Relaxed structures: Fe9PtPdNi

One point defect at a time was put into Fe9PtPdNi: N interstitial; H interstitial. The perfect cell has 24 atoms. Its lattice was held, and the atoms relaxed.

A neutral N interstitial in Fe9PtPdNi (Amm2), 24-atom cell, spin-polarized, relaxed in PBEsol:
25
Lattice="3.6419 5.1241 0 -3.6419 5.1241 0 0 -2.562 7.6795" pbc="T T T"
Pd -0.002 0.05 0.045
N 1.821 2.606 0.006
Pd 0.002 5.174 0.045
Fe -1.821 3.916 1.345
Fe 1.821 6.466 1.321
Fe 1.821 3.925 1.376
Fe -1.821 6.414 1.39
Pt -0.014 2.619 2.631
Pt 0.014 7.743 2.631
Fe -0.033 0.058 2.686
Fe 0.033 5.182 2.686
Fe 1.821 1.297 3.94
Fe -1.821 3.959 3.932
Fe -1.821 1.302 3.963
Fe 1.821 3.914 3.962
Ni -0.011 0.049 5.174
Fe -0.016 2.609 5.168
Ni 0.011 5.173 5.174
Fe 0.016 7.733 5.168
Fe 1.821 1.338 6.328
Fe -1.821 3.881 6.329
Fe -1.821 1.293 6.412
Fe 1.821 3.91 6.386
Fe -0.068 0.049 7.664
Fe 0.068 5.173 7.664

A neutral H interstitial in Fe9PtPdNi (Amm2), 24-atom cell, spin-polarized, relaxed in PBEsol:
25
Lattice="3.6419 5.1241 0 -3.6419 5.1241 0 0 -2.562 7.6795" pbc="T T T"
Fe -1.841 3.908 1.272
Fe 1.824 3.908 1.272
Fe -1.827 6.457 1.259
Fe 1.81 6.457 1.259
Pt -0.008 2.637 2.526
Fe -0.008 0.031 2.591
Fe -0.008 5.178 2.631
Pt -0.008 7.73 2.555
Fe -1.828 3.905 3.901
Fe 1.811 3.905 3.901
Fe -1.814 6.399 3.886
Fe 1.797 6.399 3.886
H -0.008 1.187 3.995
Fe -0.008 2.612 5.134
Ni -0.008 5.153 5.124
Fe -0.008 7.697 5.112
Ni -0.008 -0.015 5.155
Fe -1.832 1.279 6.344
Fe 1.815 1.279 6.344
Fe -1.819 3.904 6.338
Fe 1.802 3.904 6.338
Fe -0.008 0.045 7.602
Fe -0.008 5.171 7.602
Pd -0.008 -2.511 7.653
Pd -0.008 2.601 7.674
